Relaxed structures: ReB3

In ReB3, every Re atom was replaced by Cr or W. Each began in the structure of ReB3, and the atoms and the lattice relaxed within its symmetry.

ReB3 (R-3m), relaxed in LDA (VASP):
{"group": "R-3m", "cell": {"a": 5.144, "c": 9.329}, "sites": [["B", "18f", 0, 0.3291, 0], ["Re", "6c", 0, 0, 0.1836]]}

ReB3 (R-3m), relaxed in SG4 (VASP):
{"group": "R-3m", "cell": {"a": 5.168, "c": 9.327}, "sites": [["B", "18f", 0, 0.3293, 0], ["Re", "6c", 0, 0, 0.1835]]}

ReB3 (R-3m), relaxed in LAK (VASP):
{"group": "R-3m", "cell": {"a": 5.178, "c": 9.512}, "sites": [["B", "18f", 0, 0.3288, 0], ["Re", "6c", 0, 0, 0.1845]]}

ReB3 (R-3m), relaxed in HISS+SOC (our DFT code):
{"group": "R-3m", "cell": {"a": 5.116, "c": 9.405}, "sites": [["B", "18f", 0, 0.3285, 0], ["Re", "6c", 0, 0, 0.1845]]}

ReB3 (R-3m), relaxed in WC (SIESTA):
{"group": "R-3m", "cell": {"a": 5.212, "c": 9.266}, "sites": [["B", "18f", 0, 0.3293, 0], ["Re", "6c", 0, 0, 0.1853]]}

CrB3 (R-3m), relaxed in SG4 (VASP):
{"group": "R-3m", "cell": {"a": 5.141, "c": 8.119}, "sites": [["B", "18f", 0, 0.3339, 0], ["Cr", "6c", 0, 0, 0.1643]]}

CrB3 (R-3m), relaxed in LAK (VASP):
{"group": "R-3m", "cell": {"a": 5.133, "c": 8.461}, "sites": [["B", "18f", 0, 0.3332, 0], ["Cr", "6c", 0, 0, 0.1636]]}

CrB3 (R-3m), relaxed in HSE06 (our DFT code):
{"group": "R-3m", "cell": {"a": 5.108, "c": 8.187}, "sites": [["B", "18f", 0, 0.3332, 0], ["Cr", "6c", 0, 0, 0.1629]]}

WB3 (R-3m), relaxed in LAK (VASP):
{"group": "R-3m", "cell": {"a": 5.208, "c": 9.503}, "sites": [["B", "18f", 0, 0.3348, 0], ["W", "6c", 0, 0, 0.1665]]}

WB3 (R-3m), relaxed in HISS+SOC (our DFT code):
{"group": "R-3m", "cell": {"a": 5.164, "c": 9.313}, "sites": [["B", "18f", 0, 0.3348, 0], ["W", "6c", 0, 0, 0.1659]]}

WB3 (R-3m), relaxed in WC (SIESTA):
{"group": "R-3m", "cell": {"a": 5.227, "c": 9.277}, "sites": [["B", "18f", 0, 0.3349, 0], ["W", "6c", 0, 0, 0.1664]]}

CrB3 (R-3m), held on the lattice of ReB3, relaxed in r2SCAN (our DFT code):
{"group": "R-3m", "cell": {"a": 5.167, "c": 9.396}, "sites": [["B", "18f", 0, 0.3312, 0], ["Cr", "6c", 0, 0, 0.1638]]}

CrB3 (R-3m), held on the lattice of ReB3, relaxed in PBEsol (our DFT code):
{"group": "R-3m", "cell": {"a": 5.167, "c": 9.318}, "sites": [["B", "18f", 0, 0.3316, 0], ["Cr", "6c", 0, 0, 0.1635]]}

CrB3 (R-3m), held on the lattice of ReB3, relaxed in LDA (VASP):
{"group": "R-3m", "cell": {"a": 5.144, "c": 9.329}, "sites": [["B", "18f", 0, 0.3313, 0], ["Cr", "6c", 0, 0, 0.1643]]}

CrB3 (R-3m), held on the lattice of ReB3, relaxed in SG4 (VASP):
{"group": "R-3m", "cell": {"a": 5.168, "c": 9.328}, "sites": [["B", "18f", 0, 0.3317, 0], ["Cr", "6c", 0, 0, 0.1638]]}

CrB3 (R-3m), held on the lattice of ReB3, relaxed in LAK (VASP):
{"group": "R-3m", "cell": {"a": 5.178, "c": 9.512}, "sites": [["B", "18f", 0, 0.331, 0], ["Cr", "6c", 0, 0, 0.1652]]}

CrB3 (R-3m), held on the lattice of ReB3, relaxed in HSE06 (our DFT code):
{"group": "R-3m", "cell": {"a": 5.142, "c": 9.414}, "sites": [["B", "18f", 0, 0.3306, 0], ["Cr", "6c", 0, 0, 0.1641]]}
